Relaxed structures: La7Ir2Te2

One point defect at a time was put into La7Ir2Te2: La vacancy (site 1 of 4); Te-on-Ir antisite. The perfect cell has 33 atoms. Its lattice was held, and the atoms relaxed.

La7Ir2Te2 (Imm2), relaxed in r2SCAN:
{"group": "Imm2", "cell": {"a": 4.123, "b": 16.723, "c": 10.045}, "sites": [["Ir", "4d", 0, 0.241, 0.9153], ["La", "2a", 0, 0, 0.0055], ["La", "4d", 0, 0.132, 0.4157], ["La", "4d", 0, 0.317, 0.6146], ["La", "4d", 0, 0.3531, 0.2702], ["Te", "2a", 0, 0, 0.6684], ["Te", "2b", 0, 0.5, 0.7632]]}

La7Ir2Te2 (Imm2), relaxed in PBEsol:
{"group": "Imm2", "cell": {"a": 4.036, "b": 16.411, "c": 9.858}, "sites": [["Ir", "4d", 0, 0.2362, 0.9237], ["La", "2a", 0, 0, 0.0002], ["La", "4d", 0, 0.1316, 0.4176], ["La", "4d", 0, 0.3189, 0.6164], ["La", "4d", 0, 0.3518, 0.261], ["Te", "2a", 0, 0, 0.6671], ["Te", "2b", 0, 0.5, 0.7641]]}

A neutral La vacancy (site 1 of 4) in La7Ir2Te2 (Imm2), 33-atom cell, relaxed in r2SCAN:
{"group": "Imm2", "cell": {"a": 12.368, "b": 16.723, "c": 10.045}, "sites": [["Ir", "4d", 0, 0.2581, 0.0252], ["Ir", "8e", 0.1694, 0.2582, 0.5996], ["La", "4c", 0.1603, 0.5, 0.4969], ["La", "4d", 0, 0.1316, 0.5746], ["La", "4d", 0, 0.317, 0.4025], ["La", "4d", 0, 0.3518, 0.747], ["La", "8e", 0.1597, 0.152, 0.2325], ["La", "8e", 0.1678, 0.1822, 0.8819], ["La", "8e", 0.1685, 0.3707, 0.0863], ["Te", "2a", 0, 0, 0.3199], ["Te", "2b", 0, 0.5, 0.2413], ["Te", "4c", 0.1632, 0, 0.7439], ["Te", "4c", 0.1745, 0.5, 0.8256]]}

A neutral La vacancy (site 1 of 4) in La7Ir2Te2 (Imm2), 33-atom cell, relaxed in PBEsol:
{"group": "Imm2", "cell": {"a": 12.107, "b": 16.411, "c": 9.858}, "sites": [["Ir", "4d", 0, 0.2545, 0.0347], ["Ir", "8e", 0.1683, 0.2602, 0.5945], ["La", "4c", 0.1622, 0.5, 0.4982], ["La", "4d", 0, 0.1307, 0.5758], ["La", "4d", 0, 0.3182, 0.3947], ["La", "4d", 0, 0.3519, 0.7476], ["La", "8e", 0.1593, 0.1517, 0.2364], ["La", "8e", 0.1693, 0.3719, 0.0847], ["La", "8e", 0.1696, 0.1804, 0.8827], ["Te", "2a", 0, 0, 0.3206], ["Te", "2b", 0, 0.5, 0.2397], ["Te", "4c", 0.1626, 0, 0.7428], ["Te", "4c", 0.174, 0.5, 0.8262]]}

A neutral Te-on-Ir antisite in La7Ir2Te2 (Imm2), 33-atom cell, relaxed in r2SCAN:
33
Lattice="0 0 10.0452 -6.1839 -8.3613 5.0226 6.1839 -8.3613 5.0226" pbc="T T T"
La -1.815 -2.458 2.389
La 0.031 -5.232 3.979
La 2.061 -8.344 5.029
La 0.042 -2.144 5.794
Ir -2.024 -4.279 6.046
Ir 2.061 -4.303 6.014
La -4.123 -10.939 7.297
La -0.246 -10.819 7.411
La -4.123 -5.847 7.419
La 0.011 -5.905 7.474
La 4.112 -5.905 7.474
Te 2.061 -8.503 8.298
Te -6.106 -8.355 8.309
Te -2.139 -8.355 8.309
La -1.918 -2.997 8.796
La 2.061 -2.963 8.764
La -2.092 -13.593 9.002
La 2.061 -13.616 9.024
Ir 0.051 -4.22 10.429
La -2.103 -10.505 10.817
La 2.061 -10.559 10.893
La -1.812 -6.277 10.902
La 2.061 -6.215 10.9
Ir -0.037 -12.641 11.069
Te -4.123 -8.226 12.381
Te 0.03 -8.361 12.491
Te 4.092 -8.361 12.491
La -0.143 -11.358 13.819
La -2.103 -8.293 15.025
Ir -2.113 -12.582 15.451
La -0.249 -14.638 15.924
Te 2.061 -12.477 15.936
La 0.041 -16.654 20.048

A neutral Te-on-Ir antisite in La7Ir2Te2 (Imm2), 33-atom cell, relaxed in PBEsol:
33
Lattice="0 0 9.858 -6.0535 -8.2054 4.929 6.0535 -8.2054 4.929" pbc="T T T"
La -0.023 -5.233 3.788
Ir 2.018 -4.358 5.575
Ir -2 -4.29 5.697
La 0.065 -2.124 5.705
La -4.036 -10.65 7.331
La -0.176 -10.571 7.337
La 4.211 -10.571 7.337
La 0.006 -5.801 7.275
La 4.029 -5.801 7.275
La -4.036 -5.624 7.398
Te 2.018 -8.269 8.18
Te -5.985 -8.137 8.192
Te -2.086 -8.137 8.192
La -1.726 -2.986 8.637
La 2.018 -2.943 8.638
La -1.995 -13.438 8.717
La 2.018 -13.404 8.751
Ir -0.018 -12.495 10.626
La -2.083 -10.33 10.634
Ir 0.11 -3.888 10.625
La 2.018 -10.389 10.682
La -1.772 -6.136 10.712
La 2.018 -6.106 10.655
Te -4.036 -8.12 12.138
Te 0.033 -8.264 12.237
Te 4.002 -8.264 12.237
La -0.292 -11.191 13.566
La 2.018 -8.278 14.808
La -6.015 -8.192 14.776
La -2.057 -8.192 14.776
Te 2.018 -12.163 15.506
La -0.246 -14.342 15.641
Ir -2.128 -12.094 15.554
